Relaxed structures: CuNiO2

Biaxial strain was applied to CuNiO2 in the (100) plane. Positive strain is tensile. Indices refer to the conventional cell of the ordered crystal (I4122). On the tetragonal axes of the simpler crystal in which Ni and Cu aren't told apart, (100) is of the type {110}. The atoms and the rest of the lattice relaxed, so that the only stress is the imposed one.

CuNiO2 (I4122), relaxed in HISS:
{"group": "I4_122", "cell": {"a": 4.015, "c": 10.054}, "sites": [["Cu", "4a", 0, 0, 0], ["Ni", "4b", 0, 0, 0.5], ["O", "8f", 0.2386, 0.25, 0.625]]}

CuNiO2 (I4122), +1% biaxial strain in the (100) plane, relaxed in r2SCAN:
{"group": "I2_12_12_1", "cell": {"a": 3.957, "b": 4.062, "c": 10.17}, "sites": [["Cu", "4c", 0, 0.25, 0.6249], ["Ni", "4c", 0, 0.25, 0.125], ["O", "4a", 0.2362, 0.5, 0.25], ["O", "4b", 0.25, 0.486, 0]]}

CuNiO2 (I4122), +1% biaxial strain in the (100) plane, relaxed in PBEsol:
{"group": "I2_12_12_1", "cell": {"a": 3.957, "b": 4.063, "c": 10.103}, "sites": [["Cu", "4c", 0, 0.25, 0.6249], ["Ni", "4c", 0, 0.25, 0.125], ["O", "4a", 0.2356, 0.5, 0.25], ["O", "4b", 0.25, 0.4857, 0]]}

CuNiO2 (I4122), +1% biaxial strain in the (100) plane, relaxed in HSE06:
{"group": "I2_12_12_1", "cell": {"a": 3.97, "b": 4.078, "c": 10.164}, "sites": [["Cu", "4c", 0, 0.25, 0.624], ["Ni", "4c", 0, 0.25, 0.1253], ["O", "4a", 0.2399, 0.5, 0.25], ["O", "4b", 0.25, 0.4853, 0]]}

CuNiO2 (I4122), +1% biaxial strain in the (100) plane, relaxed in HISS:
{"group": "I2_12_12_1", "cell": {"a": 3.948, "b": 4.055, "c": 10.154}, "sites": [["Cu", "4c", 0, 0.25, 0.124], ["Ni", "4c", 0, 0.25, 0.6253], ["O", "4a", 0.2414, 0.5, 0.75], ["O", "4b", 0.25, 0.4865, 0.5]]}

CuNiO2 (I4122), +2% biaxial strain in the (100) plane, relaxed in r2SCAN:
{"group": "I2_12_12_1", "cell": {"a": 3.893, "b": 4.102, "c": 10.271}, "sites": [["Cu", "4c", 0, 0.25, 0.1249], ["Ni", "4c", 0, 0.25, 0.625], ["O", "4a", 0.2363, 0.5, 0.75], ["O", "4b", 0.25, 0.4861, 0.5]]}

CuNiO2 (I4122), +2% biaxial strain in the (100) plane, relaxed in PBEsol:
{"group": "I2_12_12_1", "cell": {"a": 3.891, "b": 4.103, "c": 10.203}, "sites": [["Cu", "4c", 0, 0.25, 0.6249], ["Ni", "4c", 0, 0.25, 0.125], ["O", "4a", 0.2356, 0.5, 0.25], ["O", "4b", 0.25, 0.4858, 0]]}

CuNiO2 (I4122), +2% biaxial strain in the (100) plane, relaxed in HSE06:
{"group": "I2_12_12_1", "cell": {"a": 3.905, "b": 4.118, "c": 10.265}, "sites": [["Cu", "4c", 0, 0.25, 0.6237], ["Ni", "4c", 0, 0.25, 0.1254], ["O", "4a", 0.2409, 0.5, 0.25], ["O", "4b", 0.25, 0.4845, 0]]}

CuNiO2 (I4122), +2% biaxial strain in the (100) plane, relaxed in HISS:
{"group": "I2_12_12_1", "cell": {"a": 3.881, "b": 4.095, "c": 10.255}, "sites": [["Cu", "4c", 0, 0.25, 0.6236], ["Ni", "4c", 0, 0.25, 0.1254], ["O", "4a", 0.2427, 0.5, 0.25], ["O", "4b", 0.25, 0.4856, 0]]}

CuNiO2 (I4122), +3% biaxial strain in the (100) plane, relaxed in r2SCAN:
{"group": "I2_12_12_1", "cell": {"a": 3.829, "b": 4.142, "c": 10.372}, "sites": [["Cu", "4c", 0, 0.25, 0.6248], ["Ni", "4c", 0, 0.25, 0.125], ["O", "4a", 0.2365, 0.5, 0.25], ["O", "4b", 0.25, 0.4862, 0]]}

CuNiO2 (I4122), +3% biaxial strain in the (100) plane, relaxed in PBEsol:
{"group": "I2_12_12_1", "cell": {"a": 3.826, "b": 4.143, "c": 10.303}, "sites": [["Cu", "4c", 0, 0.25, 0.6248], ["Ni", "4c", 0, 0.25, 0.1251], ["O", "4a", 0.2356, 0.5, 0.25], ["O", "4b", 0.25, 0.4859, 0]]}

CuNiO2 (I4122), +3% biaxial strain in the (100) plane, relaxed in HSE06:
{"group": "I2_12_12_1", "cell": {"a": 3.84, "b": 4.158, "c": 10.365}, "sites": [["Cu", "4c", 0, 0.25, 0.1236], ["Ni", "4c", 0, 0.25, 0.6254], ["O", "4a", 0.2413, 0.5, 0.75], ["O", "4b", 0.25, 0.4844, 0.5]]}

CuNiO2 (I4122), +3% biaxial strain in the (100) plane, relaxed in HISS:
{"group": "I2_12_12_1", "cell": {"a": 3.816, "b": 4.135, "c": 10.355}, "sites": [["Cu", "4c", 0, 0.25, 0.6235], ["Ni", "4c", 0, 0.25, 0.1254], ["O", "4a", 0.2434, 0.5, 0.25], ["O", "4b", 0.25, 0.4853, 0]]}

CuNiO2 (I4122), +3% biaxial strain in the (100) plane, other dimensions held, relaxed in r2SCAN:
{"group": "I2_12_12_1", "cell": {"a": 4.022, "b": 4.142, "c": 10.372}, "sites": [["Cu", "4c", 0, 0.25, 0.1249], ["Ni", "4c", 0, 0.25, 0.625], ["O", "4a", 0.2351, 0.5, 0.75], ["O", "4b", 0.25, 0.485, 0.5]]}

CuNiO2 (I4122), +3% biaxial strain in the (100) plane, other dimensions held, relaxed in PBEsol:
{"group": "I2_12_12_1", "cell": {"a": 4.022, "b": 4.143, "c": 10.303}, "sites": [["Cu", "4c", 0, 0.25, 0.1249], ["Ni", "4c", 0, 0.25, 0.625], ["O", "4a", 0.2344, 0.5, 0.75], ["O", "4b", 0.25, 0.4845, 0.5]]}

CuNiO2 (I4122), +3% biaxial strain in the (100) plane, other dimensions held, relaxed in HSE06:
{"group": "I2_12_12_1", "cell": {"a": 4.037, "b": 4.158, "c": 10.365}, "sites": [["Cu", "4c", 0, 0.25, 0.6243], ["Ni", "4c", 0, 0.25, 0.1252], ["O", "4a", 0.2386, 0.5, 0.25], ["O", "4b", 0.25, 0.4853, 0]]}

CuNiO2 (I4122), +3% biaxial strain in the (100) plane, other dimensions held, relaxed in HISS:
{"group": "I2_12_12_1", "cell": {"a": 4.015, "b": 4.135, "c": 10.355}, "sites": [["Cu", "4c", 0, 0.25, 0.6242], ["Ni", "4c", 0, 0.25, 0.1252], ["O", "4a", 0.2404, 0.5, 0.25], ["O", "4b", 0.25, 0.4865, 0]]}
